Mn2GaB2 (Cmmm)

This crystal was derived from Mn2AlB2 (Cmmm) by replacing Al by Ga.

Method
VASP relaxed the cell in PBEsol, with PBE PAW potentials (B, Mn_pv, Ga_d), a 520 eV cutoff, Gaussian smearing of 0.1 eV. That geometry also served for LDA (GPAW). A copy was also relaxed with the machine-learned potential SevenNet-l3i5.

Computing times, on virtual CPUs of a shared server
Method | k-points | One run
PBEsol (VASP) | 12×12×12 | not given
LDA (GPAW) | 12×12×12 | 3.8 min on 4 CPUs
SevenNet-l3i5 | n/a | under 1 s on 1 CPU
One run is the wall time to compute the 5-atom cell from scratch, at fixed geometry with those k-points, plus any analysis of its bands, orbitals and charges, which differs between methods.

The density of states is a broadened average over interpolated bands, and can be 20% or more from the value at the Fermi level itself. The formation energy's elemental references include antiferromagnetic fcc Mn. The spins were started parallel, and another order may lie lower.

Properties
Property | PBEsol | SevenNet-l3i5 | LDA
Formation energy (eV/atom) | −0.382 | −0.397 | n/a
Spin moment per atom (μB) | 0.15 | n/a | 0.00
Volume per atom (Å³) | 8.94 | 9.33 | n/a
Bulk modulus (GPa) | n/a | 260 | n/a
Density of states at E_F (states/eV per atom) | 0.61 | n/a | 0.75

It has no band gap in PBEsol, and the states at the Fermi level are mainly Mn d.

Stability
At 0 K, SevenNet-l3i5 finds no imaginary vibration in a supercell of 20 atoms.

Structure
The crystal is orthorhombic (Cmmm). Its primitive cell in POSCAR format:
Mn2GaB2
1.0
0 0 2.8084
2.8914 0 0
1.4457 5.5064 0
B Ga Mn
2 1 2
Direct
0 0.2067 0.5865
0 0.7933 0.4135
0 0 0
0.5 0.6467 0.7065
0.5 0.3533 0.2935